Relaxed structures from a DFT study of interstitial W in HfO2 (Pca21)

They can include metastable forms and reference structures, such as a clean host or a free molecule. Learned potentials proposed many of the starting structures, and made any amorphous part.

A periodic cell (Hf64O128W, charge +1, atomic moments summing to 0.9 μB), relaxed in r2SCAN:
193
Lattice="0 10.0601 10.1175 0 10.0601 -10.1175 -10.4923 10.0601 0" pbc="T T T"
O -6.434 15.269 -8.857
O -1.118 10.204 -8.831
O -3.817 14.892 -8.847
O -1.915 12.908 -8.317
O -7.095 17.874 -8.279
Hf -2.788 11.247 -7.561
Hf -5.405 13.909 -7.586
Hf -8.03 16.234 -7.57
Hf -0.212 8.828 -7.515
O -1.454 10.229 -6.292
O -4.031 14.906 -6.32
O -6.655 15.277 -6.321
O -9.351 19.96 -6.306
O -0.729 7.86 -5.773
O -3.335 12.236 -5.777
O -5.946 12.916 -5.792
O -0.729 12.915 -5.783
O -8.593 17.281 -5.8
O -3.339 17.282 -5.8
O -5.949 17.934 -5.748
O -8.641 22.341 -5.621
Hf -5.079 11.238 -5.058
Hf -7.686 13.903 -5.058
Hf -2.483 8.874 -5.033
Hf -2.454 13.919 -5.05
Hf -10.312 16.245 -5.038
Hf -5.065 16.249 -5.043
Hf -7.693 18.933 -5.04
Hf -10.384 21.313 -4.991
O -1.177 5.202 -3.78
O -3.844 9.868 -3.786
O -6.457 10.24 -3.812
O -1.228 10.231 -3.773
O -9.054 14.909 -3.79
O -3.832 14.896 -3.787
O -6.443 15.268 -3.798
O -1.214 15.276 -3.789
O -9.081 19.934 -3.796
O -3.829 19.93 -3.782
O -6.452 20.315 -3.809
O -9.078 24.957 -3.789
O -4.525 12.233 -3.253
O -7.131 12.895 -3.295
O -1.893 12.899 -3.275
O -9.768 17.282 -3.267
O -7.151 17.962 -3.253
O -1.901 7.877 -3.244
O -4.533 17.263 -3.245
O -1.92 17.944 -3.245
O -9.813 22.267 -3.181
O -7.158 22.986 -3.241
Hf -8.097 11.226 -2.64
Hf -0.146 3.842 -2.507
Hf -2.777 6.204 -2.515
Hf -5.423 8.874 -2.526
Hf -0.153 8.896 -2.522
Hf -2.779 11.228 -2.542
Hf -5.418 13.902 -2.533
Hf -0.166 13.916 -2.513
Hf -8.039 16.296 -2.538
Hf -2.797 16.266 -2.528
Hf -5.4 18.964 -2.528
Hf -8.032 21.296 -2.527
O -1.408 5.219 -1.259
O -4.007 9.848 -1.25
O -6.801 10.135 -1.323
O -1.395 10.264 -1.255
O -4.042 14.9 -1.258
O -9.302 14.999 -1.274
O -6.627 15.316 -1.294
O -1.403 15.296 -1.266
O -9.264 19.933 -1.269
O -4.032 19.93 -1.256
O -6.644 20.316 -1.278
O -9.275 24.955 -1.266
O -8.696 12.487 -0.976
O -5.928 7.809 -0.772
O -3.243 12.304 -0.791
O -8.597 27.303 -0.78
O -0.723 2.86 -0.72
O -3.296 7.191 -0.714
O -0.674 7.9 -0.732
O -5.999 12.854 -0.71
O -0.669 12.95 -0.697
O -8.549 17.279 -0.713
O -3.308 17.264 -0.718
O -0.7 17.948 -0.721
O -5.929 17.962 -0.721
O -8.542 22.288 -0.714
O -3.328 22.302 -0.726
O -5.936 22.981 -0.713
Hf -2.448 3.855 0
Hf -5.041 6.167 0
Hf -2.399 8.87 0.011
Hf -10.337 11.256 0.027
Hf -2.414 13.958 0.004
Hf -7.725 14.114 -0.02
Hf -10.331 16.296 0.015
Hf -5.045 16.295 -0.002
Hf -2.435 18.946 0.012
Hf -7.676 18.962 0
Hf -10.292 21.304 0
Hf -5.055 21.3 0.004
Hf -7.685 23.973 0.003
Hf -10.316 26.322 -0.014
Hf -7.629 8.698 0.059
Hf -4.782 11.252 0.111
W -7.359 11.456 0.23
O -8.796 10.043 1.204
O -6.147 10.038 1.17
O -1.204 5.219 1.268
O -3.624 9.905 1.332
O -1.113 10.246 1.283
O -9.086 14.933 1.278
O -3.822 14.907 1.27
O -6.446 15.309 1.257
O -1.189 15.305 1.275
O -9.031 19.948 1.256
O -3.784 19.948 1.273
O -6.418 20.309 1.258
O -9.07 24.985 1.263
O -9.72 27.409 1.745
O -4.488 7.206 1.777
O -1.863 7.859 1.797
O -9.817 12.264 1.847
O -7.172 12.904 1.786
O -1.887 12.93 1.787
O -9.758 17.278 1.807
O -4.519 17.272 1.805
O -1.911 17.933 1.829
O -7.147 17.959 1.817
O -9.757 22.309 1.806
O -4.53 22.29 1.817
O -7.148 22.985 1.808
O -4.462 12.268 1.868
Hf -0.186 3.881 2.549
Hf -2.775 6.2 2.53
Hf -0.138 8.883 2.535
Hf -5.403 13.948 2.539
Hf -0.157 13.914 2.526
Hf -2.792 16.255 2.545
Hf -5.401 18.954 2.529
Hf -8.017 21.299 2.524
Hf -5.33 8.833 2.592
Hf -2.696 11.268 2.605
Hf -8.034 16.298 2.551
Hf -8.134 11.29 2.771
O -1.415 5.222 3.804
O -4.021 9.892 3.823
O -6.669 10.216 3.77
O -1.39 10.222 3.816
O -9.278 14.907 3.801
O -4.037 14.894 3.801
O -6.644 15.279 3.783
O -1.408 15.273 3.806
O -9.261 19.928 3.774
O -4.048 19.931 3.805
O -6.649 20.308 3.784
O -9.284 24.961 3.799
O -0.702 7.88 4.347
O -5.984 12.89 4.3
O -0.726 12.888 4.291
O -8.572 17.259 4.342
O -3.33 17.255 4.338
O -5.945 17.938 4.322
O -8.568 22.287 4.329
O -3.315 12.238 4.39
Hf -7.677 18.939 5.042
Hf -10.322 21.281 5.026
Hf -2.443 8.875 5.084
Hf -5.065 11.242 5.071
Hf -2.433 13.92 5.089
Hf -7.679 13.958 5.086
Hf -10.325 16.267 5.076
Hf -5.062 16.273 5.071
O -1.205 10.253 6.334
O -3.818 14.913 6.327
O -6.441 15.272 6.316
O -9.092 19.903 6.285
O -7.144 17.922 6.829
O -9.8 22.312 6.766
O -4.539 12.234 6.869
O -1.905 12.924 6.885
O -9.786 17.261 6.87
O -4.521 17.278 6.859
Hf -0.172 8.89 7.6
Hf -2.788 11.235 7.597
Hf -5.412 13.908 7.602
Hf -8.034 16.254 7.572
O -6.659 15.263 8.843
O -9.365 20.031 8.82
O -1.444 10.254 8.876
O -4.025 14.894 8.85

A periodic cell (Hf64O128W, charge +3, atomic moments summing to 2.8 μB), relaxed in r2SCAN:
193
Lattice="0 10.0601 10.1175 0 10.0601 -10.1175 -10.4923 10.0601 0" pbc="T T T"
O -1.075 10.156 -8.802
O -3.818 14.892 -8.837
O -6.438 15.281 -8.836
O -1.901 12.869 -8.351
O -7.075 17.879 -8.227
Hf -5.417 13.904 -7.568
Hf -0.258 8.777 -7.462
Hf -2.802 11.251 -7.535
Hf -8.033 16.214 -7.542
O -9.367 19.995 -6.372
O -1.484 10.207 -6.268
O -4.047 14.911 -6.31
O -6.675 15.275 -6.297
O -3.361 12.235 -5.769
O -5.965 12.915 -5.766
O -0.76 12.894 -5.8
O -8.638 17.302 -5.822
O -3.366 17.296 -5.814
O -0.763 7.841 -5.736
O -5.961 17.936 -5.741
O -8.676 22.345 -5.588
Hf -7.703 18.933 -5.055
Hf -2.525 8.863 -5.008
Hf -5.099 11.23 -5.044
Hf -7.698 13.889 -5.028
Hf -2.47 13.916 -5.041
Hf -10.321 16.232 -5.019
Hf -5.082 16.248 -5.033
Hf -10.43 21.3 -4.984
O -1.204 5.21 -3.778
O -3.876 9.86 -3.765
O -6.489 10.249 -3.781
O -1.258 10.225 -3.763
O -9.071 14.916 -3.781
O -3.852 14.887 -3.778
O -6.453 15.262 -3.783
O -1.233 15.267 -3.784
O -9.113 19.922 -3.829
O -3.854 19.927 -3.771
O -6.48 20.313 -3.829
O -9.098 24.95 -3.78
O -1.898 12.886 -3.284
O -7.167 17.958 -3.272
O -1.921 7.88 -3.222
O -4.532 12.226 -3.24
O -7.155 12.899 -3.235
O -9.782 17.27 -3.249
O -4.544 17.261 -3.243
O -1.938 17.94 -3.242
O -9.834 22.252 -3.179
O -7.166 22.981 -3.244
Hf -8.142 11.197 -2.661
Hf -2.776 11.215 -2.555
Hf -0.179 3.861 -2.519
Hf -2.797 6.21 -2.501
Hf -5.451 8.87 -2.503
Hf -0.163 8.892 -2.521
Hf -5.406 13.903 -2.541
Hf -0.171 13.906 -2.506
Hf -8.042 16.304 -2.539
Hf -2.812 16.263 -2.525
Hf -5.416 18.967 -2.529
Hf -8.05 21.289 -2.533
O -1.412 5.224 -1.256
O -6.937 10.074 -1.314
O -9.297 14.957 -1.261
O -6.63 15.296 -1.285
O -1.398 15.312 -1.266
O -9.269 19.922 -1.276
O -6.657 20.312 -1.284
O -9.281 24.956 -1.259
O -4.018 9.859 -1.225
O -1.403 10.261 -1.241
O -4.045 14.895 -1.248
O -4.06 19.925 -1.243
O -1.504 20.322 -1.2
O -3.198 12.333 -0.808
O -8.607 12.42 -0.806
O -8.614 27.305 -0.811
O -0.704 2.865 -0.736
O -3.31 7.196 -0.709
O -5.958 7.808 -0.744
O -0.67 7.895 -0.729
O -5.949 12.808 -0.667
O -0.662 12.962 -0.688
O -8.55 17.251 -0.703
O -3.318 17.257 -0.714
O -5.945 17.946 -0.731
O -0.716 17.951 -0.723
O -8.545 22.288 -0.724
O -3.342 22.314 -0.729
O -5.947 22.984 -0.698
Hf -2.456 3.856 0.003
Hf -5.041 6.155 0.012
Hf -2.372 8.841 0.028
Hf -10.418 11.258 0.038
Hf -2.388 14 0.012
Hf -7.755 14.184 -0.017
Hf -10.339 16.293 0.023
Hf -5.044 16.301 0.005
Hf -2.455 18.935 0.028
Hf -7.679 18.958 0
Hf -10.289 21.304 0.004
Hf -5.062 21.301 0.014
Hf -7.698 23.968 0.013
Hf -10.324 26.327 -0.022
Hf -7.65 8.585 0.139
Hf -4.57 11.274 0.168
W -7.188 11.423 0.202
O -6.051 10.01 1.102
O -8.642 10.199 1.089
O -1.206 5.206 1.273
O -1.066 10.24 1.305
O -9.082 14.947 1.291
O -3.823 14.907 1.283
O -6.456 15.285 1.262
O -1.182 15.32 1.283
O -9.015 19.951 1.257
O -3.771 19.955 1.293
O -6.414 20.303 1.262
O -9.079 25.013 1.275
O -3.53 9.957 1.363
O -7.175 12.866 1.71
O -9.654 27.51 1.666
O -4.476 7.228 1.765
O -1.852 7.843 1.794
O -1.879 12.939 1.772
O -9.758 17.276 1.806
O -4.526 17.271 1.807
O -1.919 17.904 1.841
O -7.147 17.952 1.818
O -9.746 22.323 1.801
O -4.536 22.294 1.831
O -7.156 22.99 1.822
O -9.8 12.272 1.863
O -4.432 12.287 1.923
Hf -2.781 6.199 2.54
Hf -0.131 8.875 2.549
Hf -0.158 13.912 2.528
Hf -5.407 18.954 2.536
Hf -8.025 21.299 2.531
Hf -0.205 3.877 2.56
Hf -5.304 8.831 2.624
Hf -5.399 13.964 2.554
Hf -2.806 16.243 2.564
Hf -8.044 16.314 2.572
Hf -2.64 11.316 2.687
Hf -8.154 11.377 2.847
O -6.696 10.207 3.722
O -1.431 5.21 3.809
O -4.028 9.913 3.839
O -1.391 10.198 3.85
O -9.288 14.895 3.81
O -4.056 14.885 3.818
O -6.65 15.275 3.792
O -1.416 15.261 3.814
O -9.27 19.934 3.781
O -4.067 19.925 3.825
O -6.659 20.309 3.797
O -9.293 24.96 3.809
O -6.061 12.849 4.242
O -0.775 12.844 4.255
O -3.352 17.245 4.349
O -8.59 17.258 4.348
O -5.962 17.935 4.324
O -0.722 7.864 4.354
O -3.342 12.253 4.431
O -8.589 22.284 4.354
Hf -7.687 18.935 5.044
Hf -10.34 21.273 5.042
Hf -2.459 8.864 5.102
Hf -5.085 11.247 5.08
Hf -2.453 13.935 5.109
Hf -7.691 13.978 5.11
Hf -10.347 16.265 5.087
Hf -5.081 16.279 5.087
O -3.837 14.919 6.339
O -6.459 15.266 6.324
O -9.116 19.889 6.277
O -1.226 10.262 6.361
O -7.148 17.917 6.829
O -9.804 22.326 6.795
O -4.561 12.235 6.87
O -1.917 12.927 6.886
O -9.8 17.259 6.872
O -4.543 17.284 6.875
Hf -0.2 8.885 7.612
Hf -2.811 11.233 7.604
Hf -5.425 13.903 7.623
Hf -8.046 16.244 7.565
O -9.473 20.122 8.784
O -4.031 14.894 8.862
O -6.67 15.265 8.854

A periodic cell (Hf64O128W, charge +5, atomic moments summing to 0.9 μB), relaxed in r2SCAN:
193
Lattice="0 10.0601 10.1175 0 10.0601 -10.1175 -10.4923 10.0601 0" pbc="T T T"
O -0.954 10.194 -8.86
O -6.491 15.322 -8.859
O -3.838 14.888 -8.839
O -1.921 12.735 -8.273
O -7.169 17.961 -8.33
Hf -5.507 14.012 -7.581
Hf -8.051 16.271 -7.637
Hf -3.371 11.278 -7.428
W -0.686 11.384 -7.438
Hf -0.148 8.499 -7.329
O -1.812 10.082 -6.476
O -9.803 20.355 -6.541
O -4.085 14.918 -6.305
O -1.443 15.198 -6.339
O -6.72 15.334 -6.308
O -6.83 20.215 -6.268
O -0.737 12.685 -6.026
O -8.84 17.594 -6.037
O -6.008 12.945 -5.83
O -3.368 17.267 -5.782
O -6.005 17.896 -5.763
O -3.466 12.304 -5.693
O -8.633 22.338 -5.689
O -0.853 7.807 -5.642
Hf -7.725 13.91 -5.072
Hf -2.536 13.975 -5.027
Hf -10.36 16.187 -4.995
Hf -5.097 16.255 -5.029
Hf -2.606 8.824 -4.945
Hf -5.257 11.333 -4.894
Hf -7.637 18.845 -4.923
Hf -10.28 21.512 -4.579
O -1.191 10.162 -3.866
O -9.033 20.037 -3.876
O -1.216 5.211 -3.769
O -9.087 14.892 -3.784
O -3.829 14.88 -3.771
O -6.473 15.254 -3.777
O -1.259 15.265 -3.798
O -3.82 19.918 -3.768
O -9.101 24.942 -3.785
O -3.859 9.923 -3.745
O -6.488 10.188 -3.742
O -6.41 20.256 -3.742
O -1.669 12.747 -3.501
O -7.074 12.817 -3.368
O -9.721 17.305 -3.321
O -1.919 17.934 -3.268
O -7.11 22.946 -3.286
O -1.937 7.874 -3.204
O -4.486 12.284 -3.187
O -4.535 17.236 -3.24
O -7.123 17.894 -3.219
O -9.657 22.366 -2.963
Hf -8.017 11.201 -2.574
Hf -0.184 3.823 -2.506
Hf -2.812 6.185 -2.509
Hf -5.424 8.859 -2.486
Hf -0.178 8.851 -2.519
Hf -2.791 11.236 -2.509
Hf -5.426 13.936 -2.481
Hf -0.188 14.013 -2.458
Hf -8.049 16.226 -2.494
Hf -2.804 16.285 -2.509
Hf -5.354 18.918 -2.483
Hf -7.911 21.299 -2.439
O -1.427 5.204 -1.266
O -4.016 9.875 -1.254
O -1.392 10.253 -1.306
O -9.296 14.914 -1.261
O -4.043 14.925 -1.255
O -6.67 15.276 -1.257
O -1.422 15.273 -1.266
O -9.248 19.915 -1.32
O -9.265 24.948 -1.252
O -6.651 10.266 -1.23
O -3.993 19.907 -1.241
O -6.606 20.276 -1.234
O -8.566 12.278 -0.813
O -0.732 17.931 -0.751
O -5.987 22.937 -0.77
O -0.722 2.848 -0.703
O -3.346 7.199 -0.721
O -5.945 7.886 -0.716
O -0.719 7.895 -0.75
O -3.317 12.248 -0.749
O -5.966 12.929 -0.714
O -0.727 12.922 -0.734
O -8.597 17.27 -0.731
O -3.329 17.283 -0.714
O -5.961 17.935 -0.701
O -3.348 22.284 -0.716
O -8.571 27.32 -0.731
O -8.519 22.232 -0.62
Hf -10.196 11.209 -0.218
Hf -2.496 3.857 -0.044
Hf -5.074 6.207 -0.004
Hf -7.682 8.885 0.015
Hf -2.471 8.907 -0.002
Hf -5.068 11.233 0.009
Hf -7.685 13.936 -0.007
Hf -2.461 13.906 0.045
Hf -10.331 16.309 -0.029
Hf -5.086 16.269 0.023
Hf -2.439 18.903 0.018
Hf -7.718 18.951 0.002
Hf -10.32 21.288 -0.012
Hf -5.104 21.269 -0.04
Hf -7.707 23.96 0.022
Hf -10.322 26.308 -0.033
O -1.269 5.236 1.225
O -8.908 10.098 1.177
O -1.228 10.251 1.237
O -9.11 19.914 1.244
O -3.83 9.867 1.277
O -6.381 10.278 1.332
O -9.081 14.944 1.257
O -3.85 14.91 1.271
O -6.47 15.287 1.266
O -1.216 15.287 1.267
O -3.852 19.924 1.298
O -6.477 20.318 1.287
O -9.098 24.958 1.264
O -9.819 12.394 1.735
O -4.696 22.405 1.705
O -9.749 27.312 1.677
O -4.571 7.194 1.814
O -1.945 7.883 1.788
O -4.537 12.265 1.78
O -7.202 12.936 1.785
O -1.934 12.931 1.829
O -9.834 17.231 1.821
O -4.548 17.28 1.8
O -1.867 17.935 1.834
O -7.214 17.952 1.795
O -9.837 22.289 1.8
O -7.223 23.031 1.843
Hf -0.121 4.171 2.465
Hf -2.854 6.25 2.533
Hf -5.436 8.876 2.549
Hf -0.206 8.894 2.518
Hf -2.822 11.242 2.537
Hf -5.424 13.92 2.526
Hf -0.185 13.911 2.54
Hf -2.837 16.236 2.537
Hf -8.09 21.305 2.526
Hf -7.935 11.272 2.571
Hf -8.036 16.297 2.554
Hf -5.518 18.897 2.56
O -4.12 9.893 3.817
O -1.467 10.239 3.787
O -9.322 14.939 3.811
O -4.066 14.903 3.797
O -6.685 15.256 3.794
O -1.446 15.291 3.811
O -9.364 19.945 3.777
O -6.814 20.314 3.841
O -9.293 25.053 3.801
O -4.35 20.02 3.9
O -0.755 7.864 4.326
O -6.006 12.846 4.267
O -8.622 17.265 4.335
O -3.42 17.302 4.285
O -6.044 17.896 4.305
O -8.641 22.331 4.322
O -3.357 12.235 4.351
O -0.726 12.939 4.353
Hf -2.479 8.895 5.058
Hf -5.082 11.249 5.112
Hf -7.679 13.925 5.086
Hf -2.473 13.9 5.072
Hf -10.335 16.315 5.107
Hf -5.111 16.255 5.061
Hf -7.754 18.933 5.067
Hf -10.353 21.295 5.053
O -1.225 10.244 6.327
O -3.846 14.909 6.329
O -6.457 15.267 6.331
O -9.104 19.932 6.294
O -4.516 17.302 6.815
O -4.519 12.228 6.874
O -1.917 12.915 6.881
O -9.787 17.247 6.874
O -7.159 17.922 6.874
O -9.782 22.27 6.896
Hf -0.194 8.866 7.562
Hf -2.783 11.226 7.597
Hf -5.414 13.914 7.597
Hf -8.017 16.261 7.609
O -9.238 19.88 8.779
O -1.379 10.25 8.882
O -4.027 14.882 8.865
O -6.639 15.267 8.856

A periodic cell (Hf32O64W, charge +4, atomic moments summing to 1.9 μB), relaxed in r2SCAN:
97
Lattice="10.4923 0 0 5.2462 -10.0601 0 5.2462 0 -10.1175" pbc="T T T"
Hf 15.92 -8.864 -10.1
Hf 15.906 -3.848 -10.103
O 11.675 -0.392 -8.978
O 14.36 -9.773 -8.868
O 11.863 -5.264 -8.885
O 17.152 -5.227 -8.876
O 14.534 -4.924 -8.878
O 6.531 -0.223 -8.868
O 9.31 -4.774 -8.834
O 14.197 -0.032 -8.678
O 11.126 -7.9 -8.383
O 8.601 -7.113 -8.412
O 13.951 -2.444 -8.444
O 8.478 -2.204 -8.407
O 16.529 -7.9 -8.293
O 13.779 -7.191 -8.298
O 5.952 -2.912 -8.302
O 11.323 -2.758 -8.248
Hf 12.826 -8.847 -7.594
Hf 10.31 -6.185 -7.635
Hf 15.562 -6.249 -7.592
Hf 12.979 -4.115 -7.642
Hf 7.688 -3.911 -7.603
Hf 9.951 -1.119 -7.6
Hf 5.165 -1.265 -7.515
W 12.698 -1.212 -7.541
Hf 18.293 -8.509 -7.288
O 16.66 -10.047 -6.5
O 14.085 -9.926 -6.298
O 6.462 -5.243 -6.332
O 11.683 -5.157 -6.323
O 9.096 -4.91 -6.315
O 14.323 -4.868 -6.314
O 3.435 -0.149 -6.309
O 6.27 -0.1 -6.286
O 9.523 -7.495 -6.051
O 12.477 -2.624 -6.074
O 7.147 -2.841 -5.851
O 12.285 -7.778 -5.82
O 14.958 -7.237 -5.821
O 9.725 -2.197 -5.822
O 4.555 -2.222 -5.704
O 7.046 -7.787 -5.612
Hf 10.629 -3.839 -5.086
Hf 15.819 -8.848 -5.011
Hf 13.29 -6.2 -5.026
Hf 8.033 -6.13 -4.999
Hf 5.449 -3.876 -5.048
Hf 7.974 -1.229 -4.968
Hf 10.688 -8.816 -4.95
Hf 13.303 -1.377 -4.646
O 11.942 -0.094 -3.853
O 9.329 -9.938 -3.801
O 14.552 -9.887 -3.768
O 6.688 -5.198 -3.776
O 11.894 -5.17 -3.799
O 9.328 -4.804 -3.804
O 14.542 -4.818 -3.787
O 6.709 -0.118 -3.765
O 11.485 -2.653 -3.552
O 11.256 -7.822 -3.265
O 8.665 -7.206 -3.312
O 13.857 -7.181 -3.282
O 6.068 -2.786 -3.313
O 5.956 -7.871 -3.197
O 8.688 -2.202 -3.249
O 3.487 -2.236 -3.016
Hf 7.736 -8.845 -2.551
Hf 10.397 -1.153 -2.577
Hf 12.998 -8.828 -2.506
Hf 5.107 -6.181 -2.511
Hf 10.346 -6.172 -2.5
Hf 12.962 -3.919 -2.477
Hf 7.717 -3.849 -2.509
Hf 5.189 -1.153 -2.46
O 9.139 -9.834 -1.287
O 14.42 -9.817 -1.252
O 6.475 -5.192 -1.264
O 11.713 -5.189 -1.271
O 9.096 -4.843 -1.271
O 1.27 -0.177 -1.319
O 6.552 -0.134 -1.276
O 3.867 -4.803 -1.248
O 7.144 -2.833 -0.771
O 12.361 -2.834 -0.777
O 9.803 -2.179 -0.825
O 7.151 -7.894 -0.746
O 12.388 -7.843 -0.746
O 4.531 -7.183 -0.748
O 9.78 -7.204 -0.725
O 4.581 -2.106 -0.64
Hf 8.098 -1.163 -0.203
Hf 5.469 -8.844 -0.063
Hf 2.765 -1.14 -0.076
Hf 8.058 -6.222 -0.028
Hf 13.289 -6.177 -0.035
Hf 5.416 -3.82 -0.004

A periodic cell (Hf32O64W, charge +4, atomic moments summing to 1.9 μB), relaxed in r2SCAN:
97
Lattice="10.4923 0 0 5.2462 -10.0601 0 5.2462 0 -10.1175" pbc="T T T"
Hf 15.901 -8.936 -10.101
Hf 13.626 -6.161 -10.075
Hf 15.98 -3.799 -10.076
Hf 8.04 -1.164 -10.108
Hf 13.276 -1.188 -10.079
W 10.852 -6.295 -9.989
Hf 18.389 -6.276 -10.007
Hf 10.646 -3.544 -9.929
O 12.158 -5.088 -8.936
O 14.511 -9.917 -8.814
O 19.762 -9.895 -8.813
O 9.634 -5.141 -8.837
O 17.296 -5.125 -8.763
O 14.726 -4.889 -8.795
O 11.887 -0.193 -8.825
O 6.661 -0.129 -8.827
O 11.126 -7.677 -8.557
O 8.725 -2.359 -8.456
O 16.463 -7.836 -8.368
O 13.877 -7.238 -8.318
O 6.01 -2.764 -8.289
O 13.857 -2.194 -8.306
O 8.563 -7.246 -8.215
O 11.262 -2.781 -8.212
Hf 12.964 -8.876 -7.577
Hf 18.137 -8.89 -7.542
Hf 15.617 -6.238 -7.467
Hf 12.994 -3.809 -7.51
Hf 5.047 -1.168 -7.514
Hf 10.308 -1.126 -7.523
Hf 7.653 -3.765 -7.446
Hf 10.282 -6.361 -7.148
O 9.04 -9.846 -6.283
O 14.263 -9.836 -6.304
O 11.641 -5.111 -6.311
O 9.005 -4.9 -6.301
O 14.274 -4.845 -6.275
O 11.647 -0.161 -6.28
O 6.446 -0.137 -6.299
O 6.38 -5.148 -6.236
O 12.114 -7.683 -6.044
O 17.521 -7.812 -5.812
O 14.902 -7.223 -5.753
O 9.695 -2.171 -5.799
O 4.486 -2.141 -5.761
O 7.089 -2.793 -5.741
O 12.369 -2.812 -5.736
O 9.611 -7.258 -5.535
Hf 13.19 -6.175 -5.075
Hf 10.622 -8.942 -4.98
Hf 15.864 -8.877 -5.015
Hf 7.904 -6.181 -4.958
Hf 5.345 -3.79 -4.993
Hf 10.618 -3.795 -5.015
Hf 8.005 -1.135 -5.007
Hf 13.229 -1.148 -5.006
O 14.491 -9.873 -3.771
O 11.846 -5.204 -3.782
O 9.213 -4.807 -3.785
O 14.427 -4.794 -3.768
O 6.623 -0.162 -3.772
O 11.863 -0.158 -3.763
O 9.224 -9.831 -3.747
O 6.558 -5.174 -3.739
O 5.942 -7.859 -3.271
O 11.215 -7.864 -3.278
O 13.779 -7.215 -3.331
O 11.208 -2.864 -3.221
O 5.949 -2.817 -3.223
O 3.314 -2.165 -3.237
O 8.576 -2.18 -3.24
O 8.509 -7.134 -3.141
Hf 4.977 -6.194 -2.696
Hf 10.326 -6.171 -2.562
Hf 12.92 -8.877 -2.488
Hf 7.677 -8.849 -2.509
Hf 7.69 -3.826 -2.5
Hf 12.913 -3.843 -2.505
Hf 10.293 -1.192 -2.529
Hf 5.043 -1.142 -2.532
O 14.3 -9.948 -1.262
O 6.502 -5.273 -1.271
O 1.239 -0.229 -1.269
O 6.434 -0.201 -1.254
O 9.032 -9.813 -1.217
O 11.739 -5.24 -1.221
O 9.169 -4.757 -1.246
O 3.978 -5.053 -1.12
O 4.386 -7.478 -0.838
O 9.846 -7.24 -0.783
O 4.506 -2.102 -0.774
O 12.381 -7.93 -0.702
O 7.005 -7.746 -0.66
O 1.967 -2.872 -0.723
O 7.13 -2.851 -0.692
O 9.816 -2.143 -0.676
Hf 5.361 -9.163 -0.03

A periodic cell (Hf32O64W, charge +4, atomic moments summing to 1.9 μB), relaxed in r2SCAN:
97
Lattice="10.4923 0 0 5.2462 -10.0601 0 5.2462 0 -10.1175" pbc="T T T"
Hf 18.514 -6.281 -10.077
Hf 10.554 -3.896 -10.061
Hf 15.893 -3.934 -10.104
Hf 13.262 -1.105 -10.083
Hf 13.273 -6.313 -10.043
O 14.504 -9.904 -8.899
O 19.76 -9.866 -8.899
O 11.887 -5.25 -8.855
O 6.649 -0.194 -8.916
O 11.88 -0.203 -8.87
O 17.12 -5.251 -8.811
O 9.249 -4.875 -8.755
O 14.527 -4.856 -8.788
O 11.24 -7.874 -8.395
O 5.964 -2.81 -8.448
O 8.621 -2.219 -8.428
O 13.85 -2.192 -8.412
O 16.431 -7.87 -8.335
O 8.593 -7.225 -8.288
O 13.862 -7.211 -8.28
O 11.166 -2.889 -8.282
Hf 12.938 -8.9 -7.659
Hf 7.653 -3.831 -7.72
Hf 5.082 -1.149 -7.661
Hf 18.159 -8.895 -7.64
Hf 10.367 -6.266 -7.615
Hf 12.913 -3.864 -7.629
Hf 10.334 -1.19 -7.609
Hf 15.556 -6.21 -7.511
O 9.082 -9.811 -6.363
O 14.381 -9.765 -6.388
O 6.46 -0.135 -6.39
O 11.608 -5.205 -6.328
O 14.177 -4.888 -6.265
O 11.712 -0.188 -6.35
O 6.362 -4.872 -6.171
O 8.897 -4.691 -6.148
O 7.157 -2.56 -6.009
O 4.477 -2.119 -5.956
O 17.594 -7.889 -5.878
O 12.405 -7.916 -5.826
O 9.824 -7.206 -5.805
O 12.421 -2.837 -5.841
O 9.789 -2.126 -5.817
O 15.055 -7.17 -5.733
Hf 8.087 -0.928 -5.162
Hf 10.676 -8.92 -5.071
Hf 15.916 -8.879 -5.07
Hf 10.767 -3.801 -5.067
Hf 13.273 -1.122 -5.148
Hf 8.12 -6.511 -4.967
Hf 13.235 -6.305 -4.997
Hf 4.891 -3.75 -4.966
W 7.675 -3.86 -4.696
O 9.31 -9.984 -3.825
O 14.559 -9.932 -3.813
O 11.911 -5.225 -3.77
O 9.301 -4.858 -3.757
O 6.689 -0.201 -3.827
O 11.938 -0.219 -3.819
O 6.778 -5.347 -3.742
O 14.494 -4.983 -3.683
O 8.575 -2.377 -3.564
O 3.538 -2.439 -3.549
O 6.15 -2.94 -3.429
O 6.024 -7.902 -3.286
O 11.26 -7.894 -3.292
O 8.691 -7.365 -3.274
O 11.297 -2.837 -3.293
O 13.876 -7.302 -3.241
Hf 5.102 -1.237 -2.57
Hf 10.364 -1.204 -2.589
Hf 7.711 -8.98 -2.518
Hf 12.948 -8.912 -2.504
Hf 5.12 -6.269 -2.467
Hf 10.363 -6.269 -2.498
Hf 12.955 -3.916 -2.479
Hf 7.883 -3.703 -2.011
O 9.084 -9.978 -1.318
O 14.358 -9.961 -1.298
O 1.186 -0.264 -1.312
O 6.443 -0.235 -1.302
O 11.698 -5.277 -1.232
O 6.46 -5.139 -1.235
O 9.104 -5.012 -1.163
O 3.797 -4.915 -1.186
O 9.49 -2.46 -1.055
O 4.437 -2.307 -0.91
O 7.159 -7.934 -0.768
O 9.771 -7.301 -0.753
O 12.306 -2.865 -0.772
O 12.427 -7.959 -0.709
O 4.545 -7.241 -0.713
O 6.985 -2.756 -0.559
Hf 5.421 -8.93 -0.046
Hf 10.641 -8.929 -0.008
Hf 2.787 -1.219 -0.032
